Crystal record: Ba3HfZrSnO9 (Amm2)

Ba3HfZrSnO9 was derived from Ba3Ti2SnO9 (Cmmm; itself made from BaTiO3 by substitution) by replacing 50% of the Ti by Zr in an ordered pattern, then replacing Ti by Hf.

Method
The geometry is from PBE (VASP, 520 eV cutoff) under symmetry constraints. Values from the machine-learned potential MACE-MPA-0 follow a separate relaxation.

Computing times, on virtual CPUs of a shared server
Method | k-points | One run
PBE (VASP) | 5×5×7 | 2.9 min on 6 CPUs
MACE-MPA-0 | n/a | under 1 s on 1 CPU
One run is the wall time to compute the 15-atom cell from scratch, at fixed geometry with those k-points, plus any analysis of its bands, orbitals and charges, which differs between methods.

Structure
The crystal is orthorhombic (Amm2). Its primitive cell in POSCAR format:
Ba3HfZrSnO9
1.0
7.5139 5.6356 0
-9.3925 0.0004 0
0 0 4.2201
O Zr Hf Sn Ba
9 1 1 1 3
Direct
0.4978 0.9989 0
0.8328 0.1672 0.5
0.6657 0.8316 0
0.8336 0.6665 0
0.1665 0.8335 0.5
0.0011 0.5022 0
0.1684 0.3343 0
0.5005 0.4995 0.5
0.3335 0.1664 0
0.8332 0.1668 0
0.1665 0.8335 0
0.5004 0.4996 0
0.3343 0.6657 0.5
0.6654 0.3346 0.5
0.0003 0.9997 0.5

Hf has 6 O at 2.09 to 2.11 Å; Zr has 6 O at 2.11 Å; Sn has 6 O at 2.09 to 2.11 Å.

Properties
Property | Method and value
Band gap (eV) | PBE gives 3.43
Formation energy (eV/atom) | PBE gives −2.961, MACE-MPA-0 gives −3.083
Volume per atom (Å³) | PBE gives 14.89, MACE-MPA-0 gives 14.97
Bulk modulus (GPa) | MACE-MPA-0 gives 145
Harmonic-mean electron mass (m_e) | PBE gives 0.562

In PBE the gap is indirect; the valence edge is mainly O p; the conduction edge is mainly Sn s and O p.

Stability
At 0 K, MACE-MPA-0 finds no imaginary vibration in a supercell of 60 atoms.